Relaxed structures: RuIrCo

One point defect at a time was put into RuIrCo: Co vacancy; Co-on-Ru antisite; Ru-on-Ir antisite. The perfect cell has 27 atoms. Its lattice was held, and the atoms relaxed.

A neutral Co vacancy in RuIrCo (I4mm), 27-atom cell, spin-polarized, relaxed in PBEsol:
{"group": "I4mm", "cell": {"a": 7.934, "c": 10.808}, "sites": [["Co", "8c", 0.1648, 0.1648, 0.1651], ["Co", "8d", 0, 0.3385, 0.6653], ["Ir", "2a", 0, 0, 0.3339], ["Ir", "8c", 0.1674, 0.1674, 0.8291], ["Ir", "8d", 0, 0.3331, 0.3309], ["Ru", "2a", 0, 0, 0.0021], ["Ru", "8c", 0.1688, 0.1688, 0.5052], ["Ru", "8d", 0, 0.3327, 0.0042]]}

A neutral Co-on-Ru antisite in RuIrCo (I4mm), 27-atom cell, spin-polarized, relaxed in PBEsol:
{"group": "I4mm", "cell": {"a": 7.934, "c": 10.808}, "sites": [["Co", "2a", 0, 0, 0.332], ["Co", "2a", 0, 0, 0.6685], ["Co", "8c", 0.1659, 0.1659, 0.8308], ["Co", "8d", 0, 0.3331, 0.3319], ["Ir", "2a", 0, 0, 0.9962], ["Ir", "8c", 0.1658, 0.1658, 0.4981], ["Ir", "8d", 0, 0.3335, 0.9969], ["Ru", "8c", 0.1665, 0.1665, 0.1713], ["Ru", "8d", 0, 0.3333, 0.6718]]}

A neutral Ru-on-Ir antisite in RuIrCo (I4mm), 27-atom cell, spin-polarized, relaxed in PBEsol:
{"group": "I4mm", "cell": {"a": 7.934, "c": 10.808}, "sites": [["Co", "2a", 0, 0, 0.3317], ["Co", "8c", 0.1659, 0.1659, 0.8322], ["Co", "8d", 0, 0.3336, 0.3317], ["Ir", "8c", 0.1669, 0.1669, 0.4969], ["Ir", "8d", 0, 0.332, 0.9967], ["Ru", "2a", 0, 0, 0.6715], ["Ru", "2a", 0, 0, 0.9985], ["Ru", "8c", 0.1659, 0.1659, 0.1708], ["Ru", "8d", 0, 0.3335, 0.6714]]}
